Tetragonal CoCuAl3 from first principles

This crystal was modelled from NiCuAl3 (Imm2; itself made from Al by substitution) by replacing Ni by Co.

How was it computed?
The geometry is from PBEsol (VASP, 500 eV cutoff) under symmetry constraints. Values from the machine-learned potential PET-OMat-S follow a separate relaxation.

Computing times, on virtual CPUs of a shared server
Method | k-points | One run
PBEsol (VASP) | 13×13×13 | 1.9 min on 1 CPU
PET-OMat-S | n/a | under 1 s on 1 CPU
One run is the wall time to compute the 5-atom cell from scratch, at fixed geometry with those k-points, plus any analysis of its bands, orbitals and charges, which differs between methods.

A machine-learned potential finds that this structure, once disturbed, distorts and gains at least 18 meV per atom. The density of states is a broadened average over interpolated bands, and can be 20% or more from the value at the Fermi level itself. The properties listed below are for a state with no moment on Co.

Where are the atoms?
The crystal is tetragonal (I4mm). Its primitive cell in JSON:
{"lattice_angstrom": [[-2.8391, 0.0, 0.0], [0.0, 2.8391, 0.0], [1.4196, -1.4196, -8.0106]], "species": ["Al", "Al", "Al", "Co", "Cu"], "fractional": [[0.5926, 0.5926, 0.1852], [0.7916, 0.7916, 0.5832], [0.4181, 0.4181, 0.8361], [0.0058, 0.0058, 0.0116], [0.1919, 0.1919, 0.3839]]}

What does the calculation predict?
Formation energy (eV/atom): PBEsol gives −0.303, PET-OMat-S gives −0.291
Volume per atom (Å³): PBEsol gives 12.91, PET-OMat-S gives 13.33
Density of states at E_F (states/eV per atom): PBEsol gives 0.38

It has no band gap in PBEsol. The force field EAM has no result, as it relaxes the parent to another structure.

What is known of its stability?
At 0 K, PET-OMat-S finds it unstable against strain.